Relaxed structures: NbMoCr2C2

In NbMoCr2C2, a fraction x of the Nb atoms was replaced by Zr. Every composition used one cell of 12 atoms with 2 of these sites, and the atoms and the lattice relaxed.

NbMoCr2C2 (P4mm), relaxed in r2SCAN:
{"group": "P4mm", "cell": {"a": 3.082, "c": 7.089}, "sites": [["C", "1a", 0, 0, 0.1533], ["C", "1b", 0.5, 0.5, 0.8492], ["Cr", "1a", 0, 0, 0.4225], ["Cr", "1b", 0.5, 0.5, 0.5734], ["Mo", "1b", 0.5, 0.5, 0.1552], ["Nb", "1a", 0, 0, 0.8463]]}

NbMoCr2C2 (P4mm), relaxed in PBEsol:
{"group": "P4mm", "cell": {"a": 3.06, "c": 7.06}, "sites": [["C", "1a", 0, 0, 0.8496], ["C", "1b", 0.5, 0.5, 0.1531], ["Cr", "1a", 0, 0, 0.5738], ["Cr", "1b", 0.5, 0.5, 0.4226], ["Mo", "1a", 0, 0, 0.1544], ["Nb", "1b", 0.5, 0.5, 0.8464]]}

NbMoCr2C2 (P4mm), relaxed in r2SCAN+rVV10:
{"group": "P4mm", "cell": {"a": 3.076, "c": 7.076}, "sites": [["C", "1a", 0, 0, 0.153], ["C", "1b", 0.5, 0.5, 0.8496], ["Cr", "1a", 0, 0, 0.4226], ["Cr", "1b", 0.5, 0.5, 0.5734], ["Mo", "1b", 0.5, 0.5, 0.1558], ["Nb", "1a", 0, 0, 0.8457]]}

NbMoCr2C2 (P4mm), relaxed in HISS:
{"group": "P4mm", "cell": {"a": 3.067, "c": 6.953}, "sites": [["C", "1a", 0, 0, 0.845], ["C", "1b", 0.5, 0.5, 0.1563], ["Cr", "1a", 0, 0, 0.5729], ["Cr", "1b", 0.5, 0.5, 0.424], ["Mo", "1a", 0, 0, 0.1518], ["Nb", "1b", 0.5, 0.5, 0.8501]]}

NbMoCr2C2 (P4mm), relaxed in HSE06:
{"group": "P4mm", "cell": {"a": 3.068, "c": 7.015}, "sites": [["C", "1a", 0, 0, 0.155], ["C", "1b", 0.5, 0.5, 0.8471], ["Cr", "1a", 0, 0, 0.4239], ["Cr", "1b", 0.5, 0.5, 0.5726], ["Mo", "1b", 0.5, 0.5, 0.1526], ["Nb", "1a", 0, 0, 0.8488]]}

ZrNbMo2Cr4C4 (I4mm), relaxed in PBEsol:
{"group": "I4mm", "cell": {"a": 4.379, "c": 14.114}, "sites": [["C", "2a", 0, 0, 0.0774], ["C", "2a", 0, 0, 0.5792], ["C", "4b", 0, 0.5, 0.4239], ["Cr", "2a", 0, 0, 0.2116], ["Cr", "2a", 0, 0, 0.7125], ["Cr", "4b", 0, 0.5, 0.2858], ["Mo", "4b", 0, 0.5, 0.0767], ["Nb", "2a", 0, 0, 0.9248], ["Zr", "2a", 0, 0, 0.4219]]}

ZrNbMo2Cr4C4 (I4mm), relaxed in r2SCAN+rVV10:
{"group": "I4mm", "cell": {"a": 4.404, "c": 14.149}, "sites": [["C", "2a", 0, 0, 0.0773], ["C", "2a", 0, 0, 0.5793], ["C", "4b", 0, 0.5, 0.4236], ["Cr", "2a", 0, 0, 0.2114], ["Cr", "2a", 0, 0, 0.7124], ["Cr", "4b", 0, 0.5, 0.2856], ["Mo", "4b", 0, 0.5, 0.0773], ["Nb", "2a", 0, 0, 0.9247], ["Zr", "2a", 0, 0, 0.4217]]}

ZrNbMo2Cr4C4 (I4mm), relaxed in HISS:
{"group": "I4mm", "cell": {"a": 4.39, "c": 13.922}, "sites": [["C", "2a", 0, 0, 0.0782], ["C", "2a", 0, 0, 0.5809], ["C", "4b", 0, 0.5, 0.4215], ["Cr", "2a", 0, 0, 0.2116], ["Cr", "2a", 0, 0, 0.7126], ["Cr", "4b", 0, 0.5, 0.286], ["Mo", "4b", 0, 0.5, 0.0765], ["Nb", "2a", 0, 0, 0.9257], ["Zr", "2a", 0, 0, 0.423]]}

ZrNbMo2Cr4C4 (I4mm), relaxed in HSE06:
{"group": "I4mm", "cell": {"a": 4.39, "c": 14.037}, "sites": [["C", "2a", 0, 0, 0.0779], ["C", "2a", 0, 0, 0.5801], ["C", "4b", 0, 0.5, 0.4227], ["Cr", "2a", 0, 0, 0.2118], ["Cr", "2a", 0, 0, 0.7127], ["Cr", "4b", 0, 0.5, 0.2856], ["Mo", "4b", 0, 0.5, 0.0764], ["Nb", "2a", 0, 0, 0.9256], ["Zr", "2a", 0, 0, 0.4224]]}

ZrMoCr2C2 (P4mm), relaxed in r2SCAN:
{"group": "P4mm", "cell": {"a": 3.16, "c": 7.09}, "sites": [["C", "1a", 0, 0, 0.8457], ["C", "1b", 0.5, 0.5, 0.1598], ["Cr", "1a", 0, 0, 0.5706], ["Cr", "1b", 0.5, 0.5, 0.4244], ["Mo", "1a", 0, 0, 0.1539], ["Zr", "1b", 0.5, 0.5, 0.8456]]}

ZrMoCr2C2 (P4mm), relaxed in PBEsol:
{"group": "P4mm", "cell": {"a": 3.134, "c": 7.057}, "sites": [["C", "1a", 0, 0, 0.8468], ["C", "1b", 0.5, 0.5, 0.1593], ["Cr", "1a", 0, 0, 0.5705], ["Cr", "1b", 0.5, 0.5, 0.425], ["Mo", "1a", 0, 0, 0.1531], ["Zr", "1b", 0.5, 0.5, 0.8453]]}

ZrMoCr2C2 (P4mm), relaxed in r2SCAN+rVV10:
{"group": "P4mm", "cell": {"a": 3.153, "c": 7.075}, "sites": [["C", "1a", 0, 0, 0.8459], ["C", "1b", 0.5, 0.5, 0.1596], ["Cr", "1a", 0, 0, 0.5704], ["Cr", "1b", 0.5, 0.5, 0.4246], ["Mo", "1a", 0, 0, 0.1543], ["Zr", "1b", 0.5, 0.5, 0.8452]]}

ZrMoCr2C2 (P4mm), relaxed in HSE06:
{"group": "P4mm", "cell": {"a": 3.144, "c": 7.02}, "sites": [["C", "1a", 0, 0, 0.1611], ["C", "1b", 0.5, 0.5, 0.8437], ["Cr", "1a", 0, 0, 0.4248], ["Cr", "1b", 0.5, 0.5, 0.5712], ["Mo", "1b", 0.5, 0.5, 0.153], ["Zr", "1a", 0, 0, 0.8462]]}
